Trigonal KLiTaNbS6 from first principles

This crystal was derived from KLiTa2O6 (R3; itself made from LiTaO3 by substitution) by replacing 50% of the Ta by Nb in an ordered pattern, then replacing O by S.

Method
The geometry is from PBEsol (VASP, 520 eV cutoff) under symmetry constraints. Single-point runs followed with the hybrid PBE0@PBE (GPAW). Values from the machine-learned potential SevenNet-0+D3(BJ) follow a separate relaxation.

Computing times, on virtual CPUs of a shared server
Method | k-points | One run
PBEsol (VASP) | 5×5×5 | not given
PBE0@PBE (GPAW) | 3×3×3 | 2.6 min on 4 CPUs
SevenNet-0+D3(BJ) | n/a | under 1 s on 1 CPU
One run is the wall time to compute the 10-atom cell from scratch, at fixed geometry with those k-points, plus any analysis of its bands, orbitals and charges, which differs between methods.

A machine-learned potential finds that this structure, once disturbed, distorts and gains at least 43 meV per atom. The PBE0@PBE k-mesh misses a band edge, which was reached by a step of 0.24 eV along the PBEsol bands. The formation energy's elemental references include the S8 molecule. In PBEsol, the conduction edge lies off the points of symmetry and was only roughly located, which at times puts the electron mass 10% or more off.

Structure
The crystal is trigonal (R3). Its primitive cell in POSCAR format:
KLiTaNbS6
1.0
3.3012 -1.906 -5.4905
-3.3012 -1.906 -5.4905
0 3.8119 -5.4905
Li S K Nb Ta
1 6 1 1 1
Direct
0.2128 0.2128 0.2128
0.3136 0.2013 0.7668
0.2635 0.6415 0.8766
0.8766 0.2635 0.6415
0.6415 0.8766 0.2635
0.2013 0.7668 0.3136
0.7668 0.3136 0.2013
0.7543 0.7543 0.7543
0.9937 0.9937 0.9937
0.4995 0.4995 0.4995

Properties
Property | Method and value
Band gap (eV) | PBEsol gives 0.55, PBE0@PBE gives 1.95
Formation energy (eV/atom) | PBEsol gives −0.960, SevenNet-0+D3(BJ) gives −1.038
Volume per atom (Å³) | PBEsol gives 20.73, SevenNet-0+D3(BJ) gives 21.54
Harmonic-mean electron mass (m_e) | PBEsol gives 0.494

In PBEsol the gap is indirect; the valence edge is mainly S p; the conduction edge is mainly Nb d, Ta d and S p.

Stability
At 0 K, SevenNet-0+D3(BJ) finds it unstable against strain.